Relaxed structures: TiNiGeSi

Films of TiNiGeSi with (100) faces were cut to different thicknesses. Each has the bulk's composition, and bare surfaces. Indices refer to the conventional cell of the ordered crystal (Pmn21). The in-plane lattice was held at the bulk's, and all atoms relaxed.

TiNiGeSi (Pmn21), relaxed in r2SCAN (VASP):
{"group": "Pmn2_1", "cell": {"a": 3.824, "b": 5.642, "c": 5.048}, "sites": [["Ge", "2a", 0, 0.7894, 0.35], ["Ni", "2a", 0, 0.405, 0.6394], ["Si", "2a", 0, 0.3601, 0.1526], ["Ti", "2a", 0, 0.8969, 0.858]]}

The (100) surface of TiNiGeSi (Pmn21), 3.8 Å film, relaxed in r2SCAN (VASP):
8
Lattice="5.6422 0 0 0 5.0479 0 0 0 14.9225" pbc="T T F"
Ge 1.414 4.449 6.248
Si 3.592 3.01 6.385
Ni 3.386 0.682 6.649
Ti 0.525 1.955 6.822
Ti 5.117 4.479 8.101
Ni 2.256 3.206 8.274
Si 2.05 0.486 8.538
Ge 4.228 1.925 8.675

The (100) surface of TiNiGeSi (Pmn21), 3.8 Å film, relaxed in PBEsol (VASP):
8
Lattice="5.5626 0 0 0 5.0304 0 0 0 14.9225" pbc="T T F"
Ge 1.359 4.447 6.27
Si 3.5 3.007 6.387
Ni 3.368 0.664 6.596
Ti 0.556 1.943 6.826
Ti 5.007 4.458 8.096
Ni 2.194 3.179 8.326
Si 2.063 0.492 8.536
Ge 4.204 1.932 8.652

The (100) surface of TiNiGeSi (Pmn21), 5.8 Å film, relaxed in r2SCAN (VASP):
12
Lattice="5.6422 0 0 0 5.0479 0 0 0 16.845" pbc="T T F"
Ge 1.315 4.414 6.262
Si 3.614 3.145 6.393
Ni 3.367 0.613 6.635
Ti 0.551 1.933 6.744
Si 1.943 0.582 8.423
Ge 4.294 1.853 8.423
Ni 2.234 3.281 8.423
Ti 5.135 4.363 8.423
Ti 0.551 1.933 10.101
Ni 3.367 0.613 10.21
Si 3.614 3.145 10.452
Ge 1.315 4.414 10.583

The (100) surface of TiNiGeSi (Pmn21), 5.8 Å film, relaxed in PBEsol (VASP):
12
Lattice="5.5626 0 0 0 5.0304 0 0 0 16.845" pbc="T T F"
Ge 1.259 4.406 6.265
Si 3.55 3.128 6.389
Ni 3.338 0.618 6.612
Ti 0.572 1.921 6.744
Si 1.935 0.577 8.423
Ge 4.259 1.846 8.423
Ni 2.189 3.268 8.423
Ti 5.036 4.349 8.423
Ti 0.572 1.921 10.101
Ni 3.338 0.618 10.233
Si 3.55 3.128 10.456
Ge 1.259 4.406 10.58

The (100) surface of TiNiGeSi (Pmn21), 7.7 Å film, relaxed in r2SCAN (VASP):
16
Lattice="5.6422 0 0 0 5.0479 0 0 0 18.7676" pbc="T T F"
Ge 1.354 4.423 6.305
Si 3.589 3.1 6.408
Ni 3.364 0.663 6.623
Ti 0.557 1.947 6.713
Ti 5.14 4.32 8.344
Si 1.971 0.728 8.422
Ni 2.291 3.233 8.441
Ge 4.381 1.779 8.458
Ni 3.351 0.709 10.327
Si 3.671 3.252 10.345
Ge 1.261 4.302 10.309
Ti 0.503 1.796 10.423
Ni 2.278 3.187 12.144
Ti 5.085 4.471 12.054
Si 2.053 0.576 12.359
Ge 4.288 1.899 12.463

The (100) surface of TiNiGeSi (Pmn21), 7.7 Å film, relaxed in PBEsol (VASP):
16
Lattice="5.5626 0 0 0 5.0304 0 0 0 18.7676" pbc="T T F"
Ge 1.294 4.415 6.3
Si 3.528 3.091 6.403
Ni 3.336 0.655 6.604
Ti 0.576 1.934 6.705
Si 1.958 0.712 8.421
Ge 4.345 1.779 8.45
Ni 2.234 3.229 8.437
Ti 5.041 4.308 8.356
Ni 3.329 0.713 10.331
Si 3.605 3.227 10.347
Ge 1.217 4.294 10.318
Ti 0.522 1.793 10.412
Ti 4.986 4.449 12.062
Ni 2.226 3.17 12.164
Si 2.034 0.576 12.365
Ge 4.269 1.899 12.467
